Relaxed structures: ScZn3

In ScZn3, every Zn atom was replaced by Cu, Ga or In. Each began in the structure of ScZn3, and the atoms and the lattice relaxed within its symmetry.

ScZn3 (Fm-3m), relaxed in r2SCAN (our DFT code):
{"group": "Fm-3m", "cell": {"a": 6.302}, "sites": [["Sc", "4a", 0, 0, 0], ["Zn", "4b", 0, 0, 0.5], ["Zn", "8c", 0.25, 0.25, 0.25]]}

ScZn3 (Fm-3m), relaxed in PBEsol (our DFT code):
{"group": "Fm-3m", "cell": {"a": 6.259}, "sites": [["Sc", "4a", 0, 0, 0], ["Zn", "4b", 0, 0, 0.5], ["Zn", "8c", 0.25, 0.25, 0.25]]}

ScZn3 (Fm-3m), relaxed in BEEF-vdW (VASP):
{"group": "Fm-3m", "cell": {"a": 6.417}, "sites": [["Sc", "4a", 0, 0, 0], ["Zn", "4b", 0, 0, 0.5], ["Zn", "8c", 0.25, 0.25, 0.25]]}

ScZn3 (Fm-3m), relaxed in LDA (GPAW):
{"group": "Fm-3m", "cell": {"a": 6.164}, "sites": [["Sc", "4a", 0, 0, 0], ["Zn", "4b", 0, 0, 0.5], ["Zn", "8c", 0.25, 0.25, 0.25]]}

ScZn3 (Fm-3m), relaxed in r2SCAN+SOC (our DFT code):
{"group": "Fm-3m", "cell": {"a": 6.302}, "sites": [["Sc", "4a", 0, 0, 0], ["Zn", "4b", 0, 0, 0.5], ["Zn", "8c", 0.25, 0.25, 0.25]]}

ScZn3 (Fm-3m), relaxed in HSE06 (our DFT code):
{"group": "Fm-3m", "cell": {"a": 6.378}, "sites": [["Sc", "4a", 0, 0, 0], ["Zn", "4b", 0, 0, 0.5], ["Zn", "8c", 0.25, 0.25, 0.25]]}

ScZn3 (Fm-3m), relaxed in HISS (our DFT code):
{"group": "Fm-3m", "cell": {"a": 6.353}, "sites": [["Sc", "4a", 0, 0, 0], ["Zn", "4b", 0, 0, 0.5], ["Zn", "8c", 0.25, 0.25, 0.25]]}

ScCu3 (Fm-3m), unstable to distortion according to a learned potential, relaxed in r2SCAN (our DFT code):
{"group": "Fm-3m", "cell": {"a": 6.061}, "sites": [["Cu", "4b", 0, 0, 0.5], ["Cu", "8c", 0.25, 0.25, 0.25], ["Sc", "4a", 0, 0, 0]]}

ScCu3 (Fm-3m), unstable to distortion according to a learned potential, relaxed in PBEsol (our DFT code):
{"group": "Fm-3m", "cell": {"a": 6.025}, "sites": [["Cu", "4b", 0, 0, 0.5], ["Cu", "8c", 0.25, 0.25, 0.25], ["Sc", "4a", 0, 0, 0]]}

ScCu3 (Fm-3m), unstable to distortion according to a learned potential, relaxed in BEEF-vdW (VASP):
{"group": "Fm-3m", "cell": {"a": 6.179}, "sites": [["Cu", "4b", 0, 0, 0.5], ["Cu", "8c", 0.25, 0.25, 0.25], ["Sc", "4a", 0, 0, 0]]}

ScCu3 (Fm-3m), unstable to distortion according to a learned potential, relaxed in LDA (GPAW):
{"group": "Fm-3m", "cell": {"a": 5.952}, "sites": [["Cu", "4b", 0, 0, 0.5], ["Cu", "8c", 0.25, 0.25, 0.25], ["Sc", "4a", 0, 0, 0]]}

ScCu3 (Fm-3m), unstable to distortion according to a learned potential, relaxed in r2SCAN+SOC (our DFT code):
{"group": "Fm-3m", "cell": {"a": 6.061}, "sites": [["Cu", "4b", 0, 0, 0.5], ["Cu", "8c", 0.25, 0.25, 0.25], ["Sc", "4a", 0, 0, 0]]}

ScCu3 (Fm-3m), unstable to distortion according to a learned potential, relaxed in HSE06 (our DFT code):
{"group": "Fm-3m", "cell": {"a": 6.146}, "sites": [["Cu", "4b", 0, 0, 0.5], ["Cu", "8c", 0.25, 0.25, 0.25], ["Sc", "4a", 0, 0, 0]]}

ScCu3 (Fm-3m), unstable to distortion according to a learned potential, relaxed in HISS (our DFT code):
{"group": "Fm-3m", "cell": {"a": 6.142}, "sites": [["Cu", "4b", 0, 0, 0.5], ["Cu", "8c", 0.25, 0.25, 0.25], ["Sc", "4a", 0, 0, 0]]}

ScGa3 (Fm-3m), unstable to distortion according to a learned potential, relaxed in r2SCAN (our DFT code):
{"group": "Fm-3m", "cell": {"a": 6.629}, "sites": [["Ga", "4b", 0, 0, 0.5], ["Ga", "8c", 0.25, 0.25, 0.25], ["Sc", "4a", 0, 0, 0]]}

ScGa3 (Fm-3m), unstable to distortion according to a learned potential, relaxed in PBEsol (our DFT code):
{"group": "Fm-3m", "cell": {"a": 6.593}, "sites": [["Ga", "4b", 0, 0, 0.5], ["Ga", "8c", 0.25, 0.25, 0.25], ["Sc", "4a", 0, 0, 0]]}

ScGa3 (Fm-3m), unstable to distortion according to a learned potential, relaxed in BEEF-vdW (VASP):
{"group": "Fm-3m", "cell": {"a": 6.752}, "sites": [["Ga", "4b", 0, 0, 0.5], ["Ga", "8c", 0.25, 0.25, 0.25], ["Sc", "4a", 0, 0, 0]]}

ScGa3 (Fm-3m), unstable to distortion according to a learned potential, relaxed in LDA (GPAW):
{"group": "Fm-3m", "cell": {"a": 6.52}, "sites": [["Ga", "4b", 0, 0, 0.5], ["Ga", "8c", 0.25, 0.25, 0.25], ["Sc", "4a", 0, 0, 0]]}

ScGa3 (Fm-3m), unstable to distortion according to a learned potential, relaxed in r2SCAN+SOC (our DFT code):
{"group": "Fm-3m", "cell": {"a": 6.628}, "sites": [["Ga", "4b", 0, 0, 0.5], ["Ga", "8c", 0.25, 0.25, 0.25], ["Sc", "4a", 0, 0, 0]]}

ScGa3 (Fm-3m), unstable to distortion according to a learned potential, relaxed in HSE06 (our DFT code):
{"group": "Fm-3m", "cell": {"a": 6.679}, "sites": [["Ga", "4b", 0, 0, 0.5], ["Ga", "8c", 0.25, 0.25, 0.25], ["Sc", "4a", 0, 0, 0]]}

ScGa3 (Fm-3m), unstable to distortion according to a learned potential, relaxed in HISS (our DFT code):
{"group": "Fm-3m", "cell": {"a": 6.652}, "sites": [["Ga", "4b", 0, 0, 0.5], ["Ga", "8c", 0.25, 0.25, 0.25], ["Sc", "4a", 0, 0, 0]]}

ScIn3 (Fm-3m), unstable to distortion according to a learned potential, relaxed in r2SCAN (our DFT code):
{"group": "Fm-3m", "cell": {"a": 7.298}, "sites": [["In", "4b", 0, 0, 0.5], ["In", "8c", 0.25, 0.25, 0.25], ["Sc", "4a", 0, 0, 0]]}

ScIn3 (Fm-3m), unstable to distortion according to a learned potential, relaxed in PBEsol (our DFT code):
{"group": "Fm-3m", "cell": {"a": 7.237}, "sites": [["In", "4b", 0, 0, 0.5], ["In", "8c", 0.25, 0.25, 0.25], ["Sc", "4a", 0, 0, 0]]}

ScIn3 (Fm-3m), unstable to distortion according to a learned potential, relaxed in BEEF-vdW (VASP):
{"group": "Fm-3m", "cell": {"a": 7.444}, "sites": [["In", "4b", 0, 0, 0.5], ["In", "8c", 0.25, 0.25, 0.25], ["Sc", "4a", 0, 0, 0]]}

ScIn3 (Fm-3m), unstable to distortion according to a learned potential, relaxed in LDA (GPAW):
{"group": "Fm-3m", "cell": {"a": 7.126}, "sites": [["In", "4b", 0, 0, 0.5], ["In", "8c", 0.25, 0.25, 0.25], ["Sc", "4a", 0, 0, 0]]}

ScIn3 (Fm-3m), unstable to distortion according to a learned potential, relaxed in r2SCAN+SOC (our DFT code):
{"group": "Fm-3m", "cell": {"a": 7.294}, "sites": [["In", "4b", 0, 0, 0.5], ["In", "8c", 0.25, 0.25, 0.25], ["Sc", "4a", 0, 0, 0]]}

ScIn3 (Fm-3m), unstable to distortion according to a learned potential, relaxed in HSE06 (our DFT code):
{"group": "Fm-3m", "cell": {"a": 7.331}, "sites": [["In", "4b", 0, 0, 0.5], ["In", "8c", 0.25, 0.25, 0.25], ["Sc", "4a", 0, 0, 0]]}

ScIn3 (Fm-3m), unstable to distortion according to a learned potential, relaxed in HISS (our DFT code):
{"group": "Fm-3m", "cell": {"a": 7.308}, "sites": [["In", "4b", 0, 0, 0.5], ["In", "8c", 0.25, 0.25, 0.25], ["Sc", "4a", 0, 0, 0]]}

ScCu3 (Fm-3m), held on the lattice of ScZn3, relaxed in r2SCAN (our DFT code):
{"group": "Fm-3m", "cell": {"a": 6.302}, "sites": [["Cu", "4b", 0, 0, 0.5], ["Cu", "8c", 0.25, 0.25, 0.25], ["Sc", "4a", 0, 0, 0]]}

ScCu3 (Fm-3m), held on the lattice of ScZn3, relaxed in PBEsol (our DFT code):
{"group": "Fm-3m", "cell": {"a": 6.259}, "sites": [["Cu", "4b", 0, 0, 0.5], ["Cu", "8c", 0.25, 0.25, 0.25], ["Sc", "4a", 0, 0, 0]]}

ScCu3 (Fm-3m), held on the lattice of ScZn3, relaxed in BEEF-vdW (VASP):
{"group": "Fm-3m", "cell": {"a": 6.417}, "sites": [["Cu", "4b", 0, 0, 0.5], ["Cu", "8c", 0.25, 0.25, 0.25], ["Sc", "4a", 0, 0, 0]]}

ScCu3 (Fm-3m), held on the lattice of ScZn3, relaxed in LDA (GPAW):
{"group": "Fm-3m", "cell": {"a": 6.164}, "sites": [["Cu", "4b", 0, 0, 0.5], ["Cu", "8c", 0.25, 0.25, 0.25], ["Sc", "4a", 0, 0, 0]]}

ScCu3 (Fm-3m), held on the lattice of ScZn3, relaxed in r2SCAN+SOC (our DFT code):
{"group": "Fm-3m", "cell": {"a": 6.302}, "sites": [["Cu", "4b", 0, 0, 0.5], ["Cu", "8c", 0.25, 0.25, 0.25], ["Sc", "4a", 0, 0, 0]]}

ScCu3 (Fm-3m), held on the lattice of ScZn3, relaxed in HSE06 (our DFT code):
{"group": "Fm-3m", "cell": {"a": 6.378}, "sites": [["Cu", "4b", 0, 0, 0.5], ["Cu", "8c", 0.25, 0.25, 0.25], ["Sc", "4a", 0, 0, 0]]}

ScCu3 (Fm-3m), held on the lattice of ScZn3, relaxed in HISS (our DFT code):
{"group": "Fm-3m", "cell": {"a": 6.353}, "sites": [["Cu", "4b", 0, 0, 0.5], ["Cu", "8c", 0.25, 0.25, 0.25], ["Sc", "4a", 0, 0, 0]]}
